Computed properties of Ta2NbWP4 (Pmm2)

Ta2NbWP4 was built from TaMoP2 (Imm2; itself made from MoP by substitution) by replacing Mo by Nb, then making a 1 + 1 superlattice of Nb and W (100) planes ({11-20} on the underlying hexagonal axes).

PBE: plane-wave DFT, gave the structure
MACE-MPA-0: machine-learned potential, relaxed for itself

Computing times, on virtual CPUs of a shared Intel Xeon (Granite Rapids) server
Method | k-points | One run
PBE | 12×7×6 | 3.1 min on 1 CPU
r2SCAN | 12×7×6 | 3.6 min on 1 CPU
MACE-MPA-0 | n/a | under 1 s on 1 CPU
One run is the wall time to compute the 8-atom cell from scratch, at fixed geometry with those k-points, plus any analysis of its bands, orbitals and charges, which differs between methods.

The density of states is a broadened average over interpolated bands, and can be 20% or more from the value at the Fermi level itself. The formation energy's elemental references include orthorhombic P.

data_Ta2NbWP4
_symmetry_space_group_name_H-M 'Pmm2'
_symmetry_Int_Tables_number 25
_cell_length_a 3.304
_cell_length_b 6.594
_cell_length_c 5.726
_cell_angle_alpha 90
_cell_angle_beta 90
_cell_angle_gamma 90
loop_
_atom_site_label
_atom_site_fract_x
_atom_site_fract_y
_atom_site_fract_z
P1 0 0.2471 0.3309
P2 0.5 0.2453 0.8357
W1 0 0 0.0005
Nb1 0.5 0.5 0.4987
Ta1 0 0.5 0.0012
Ta2 0.5 0 0.4997

Method | Formation energy (eV/atom) | Volume per atom (Å³) | Bulk modulus (GPa) | Density of states within 0.4 eV of E_F (states/eV per atom)
PBE | −0.853 | 15.59 | n/a | 0.29
MACE-MPA-0 | −0.778 | 15.06 | 215 | n/a

It has no band gap in PBE, and the states at the Fermi level are mainly Ta d, Nb d and W d.

At 0 K, MACE-MPA-0 finds no imaginary vibration in a supercell of 16 atoms.